Relaxed structures: W3VS4Se4

One point defect at a time was put into W3VS4Se4: S vacancy (site 1 of 4); S vacancy (site 2 of 4); Se vacancy (site 3 of 4). The perfect cell has 36 atoms. Its lattice was held, and the atoms relaxed.

W3VS4Se4 (P3m1), spin-polarized, relaxed in r2SCAN+D3(BJ):
{"group": "P3m1", "cell": {"a": 3.233, "c": 25.317}, "sites": [["S", "1a", 0, 0, 0.5659], ["S", "1a", 0, 0, 0.6874], ["S", "1b", "1/3", "2/3", 0.445], ["S", "1b", "1/3", "2/3", 0.8081], ["Se", "1a", 0, 0, 0.057], ["Se", "1a", 0, 0, 0.1903], ["Se", "1b", "1/3", "2/3", 0.3177], ["Se", "1b", "1/3", "2/3", 0.929], ["V", "1a", 0, 0, 0.8643], ["W", "1a", 0, 0, 0.3848], ["W", "1b", "1/3", "2/3", 0.1237], ["W", "1b", "1/3", "2/3", 0.6266]]}

W3VS4Se4 (P3m1), spin-polarized, relaxed in rVV10:
{"group": "P3m1", "cell": {"a": 3.283, "c": 25.481}, "sites": [["S", "1a", 0, 0, 0.3119], ["S", "1a", 0, 0, 0.4344], ["S", "1b", "1/3", "2/3", 0.1928], ["S", "1b", "1/3", "2/3", 0.5537], ["Se", "1a", 0, 0, 0.8088], ["Se", "1a", 0, 0, 0.944], ["Se", "1b", "1/3", "2/3", 0.0712], ["Se", "1b", "1/3", "2/3", 0.6825], ["V", "1a", 0, 0, 0.1369], ["W", "1a", 0, 0, 0.6144], ["W", "1b", "1/3", "2/3", 0.3731], ["W", "1b", "1/3", "2/3", 0.8763]]}

A neutral S vacancy (site 1 of 4) in W3VS4Se4 (P3m1), 36-atom cell, spin-polarized, relaxed in r2SCAN+D3(BJ):
{"group": "P31m", "cell": {"a": 5.6, "c": 25.317}, "sites": [["S", "1a", 0, 0, 0.8079], ["S", "2b", "1/3", "2/3", 0.4452], ["S", "2b", "1/3", "2/3", 0.8079], ["S", "3c", 0, 0.3331, 0.5654], ["S", "3c", 0, 0.3334, 0.687], ["Se", "1a", 0, 0, 0.3188], ["Se", "1a", 0, 0, 0.9288], ["Se", "2b", "1/3", "2/3", 0.3189], ["Se", "2b", "1/3", "2/3", 0.9288], ["Se", "3c", 0, 0.3333, 0.1903], ["Se", "3c", 0, 0.3334, 0.0569], ["V", "3c", 0, 0.3333, 0.864], ["W", "1a", 0, 0, 0.1236], ["W", "1a", 0, 0, 0.6262], ["W", "2b", "1/3", "2/3", 0.1236], ["W", "2b", "1/3", "2/3", 0.6262], ["W", "3c", 0, 0.3274, 0.3855]]}

A neutral S vacancy (site 1 of 4) in W3VS4Se4 (P3m1), 36-atom cell, spin-polarized, relaxed in rVV10:
{"group": "P31m", "cell": {"a": 5.686, "c": 25.481}, "sites": [["S", "1a", 0, 0, 0.8069], ["S", "2b", "1/3", "2/3", 0.4467], ["S", "2b", "1/3", "2/3", 0.8069], ["S", "3c", 0, 0.3331, 0.5649], ["S", "3c", 0, 0.3333, 0.6874], ["Se", "1a", 0, 0, 0.3187], ["Se", "1a", 0, 0, 0.9286], ["Se", "2b", "1/3", "2/3", 0.3191], ["Se", "2b", "1/3", "2/3", 0.9286], ["Se", "3c", 0, 0.3332, 0.1913], ["Se", "3c", 0, 0.3334, 0.0561], ["V", "3c", 0, 0.3333, 0.8628], ["W", "1a", 0, 0, 0.1237], ["W", "1a", 0, 0, 0.6262], ["W", "2b", "1/3", "2/3", 0.1237], ["W", "2b", "1/3", "2/3", 0.6262], ["W", "3c", 0, 0.3269, 0.3866]]}

A neutral S vacancy (site 2 of 4) in W3VS4Se4 (P3m1), 36-atom cell, spin-polarized, relaxed in r2SCAN+D3(BJ):
{"group": "P31m", "cell": {"a": 5.6, "c": 25.317}, "sites": [["S", "1a", 0, 0, 0.4469], ["S", "2b", "1/3", "2/3", 0.4469], ["S", "2b", "1/3", "2/3", 0.8035], ["S", "3c", 0, 0.3326, 0.6878], ["S", "3c", 0, 0.3336, 0.5663], ["Se", "1a", 0, 0, 0.3197], ["Se", "1a", 0, 0, 0.8619], ["Se", "2b", "1/3", "2/3", 0.3197], ["Se", "2b", "1/3", "2/3", 0.9376], ["Se", "3c", 0, 0.3323, 0.0607], ["Se", "3c", 0, 0.3337, 0.194], ["V", "3c", 0, 0.424, 0.8664], ["W", "1a", 0, 0, 0.1276], ["W", "1a", 0, 0, 0.6269], ["W", "2b", "1/3", "2/3", 0.1272], ["W", "2b", "1/3", "2/3", 0.6271], ["W", "3c", 0, 0.3333, 0.3867]]}

A neutral S vacancy (site 2 of 4) in W3VS4Se4 (P3m1), 36-atom cell, spin-polarized, relaxed in rVV10:
{"group": "P31m", "cell": {"a": 5.686, "c": 25.481}, "sites": [["S", "1a", 0, 0, 0.4473], ["S", "2b", "1/3", "2/3", 0.4473], ["S", "2b", "1/3", "2/3", 0.804], ["S", "3c", 0, 0.3327, 0.6884], ["S", "3c", 0, 0.3336, 0.5659], ["Se", "1a", 0, 0, 0.3186], ["Se", "1a", 0, 0, 0.8791], ["Se", "2b", "1/3", "2/3", 0.3187], ["Se", "2b", "1/3", "2/3", 0.9366], ["Se", "3c", 0, 0.3322, 0.0583], ["Se", "3c", 0, 0.3338, 0.1934], ["V", "3c", 0, 0.4196, 0.866], ["W", "1a", 0, 0, 0.1261], ["W", "1a", 0, 0, 0.627], ["W", "2b", "1/3", "2/3", 0.1257], ["W", "2b", "1/3", "2/3", 0.6272], ["W", "3c", 0, 0.3333, 0.3866]]}

A neutral Se vacancy (site 3 of 4) in W3VS4Se4 (P3m1), 36-atom cell, spin-polarized, relaxed in r2SCAN+D3(BJ):
{"group": "P31m", "cell": {"a": 5.6, "c": 25.317}, "sites": [["S", "1a", 0, 0, 0.5655], ["S", "1a", 0, 0, 0.687], ["S", "2b", "1/3", "2/3", 0.5655], ["S", "2b", "1/3", "2/3", 0.687], ["S", "3c", 0, 0.6664, 0.4444], ["S", "3c", 0, 0.6668, 0.808], ["Se", "1a", 0, 0, 0.0557], ["Se", "2b", "1/3", "2/3", 0.0599], ["Se", "2b", "1/3", "2/3", 0.191], ["Se", "3c", 0, 0.6664, 0.9289], ["Se", "3c", 0, 0.6673, 0.3171], ["V", "1a", 0, 0, 0.8643], ["V", "2b", "1/3", "2/3", 0.8642], ["W", "1a", 0, 0, 0.3843], ["W", "2b", "1/3", "2/3", 0.3841], ["W", "3c", 0, 0.6667, 0.6262], ["W", "3c", 0, 0.6839, 0.1248]]}

A neutral Se vacancy (site 3 of 4) in W3VS4Se4 (P3m1), 36-atom cell, spin-polarized, relaxed in rVV10:
{"group": "P31m", "cell": {"a": 5.686, "c": 25.481}, "sites": [["S", "1a", 0, 0, 0.5651], ["S", "1a", 0, 0, 0.6876], ["S", "2b", "1/3", "2/3", 0.5651], ["S", "2b", "1/3", "2/3", 0.6876], ["S", "3c", 0, 0.6664, 0.4453], ["S", "3c", 0, 0.6668, 0.8073], ["Se", "1a", 0, 0, 0.0547], ["Se", "2b", "1/3", "2/3", 0.0594], ["Se", "2b", "1/3", "2/3", 0.1921], ["Se", "3c", 0, 0.6663, 0.929], ["Se", "3c", 0, 0.6674, 0.3166], ["V", "1a", 0, 0, 0.8633], ["V", "2b", "1/3", "2/3", 0.8632], ["W", "1a", 0, 0, 0.3848], ["W", "2b", "1/3", "2/3", 0.3846], ["W", "3c", 0, 0.6667, 0.6263], ["W", "3c", 0, 0.6851, 0.1252]]}
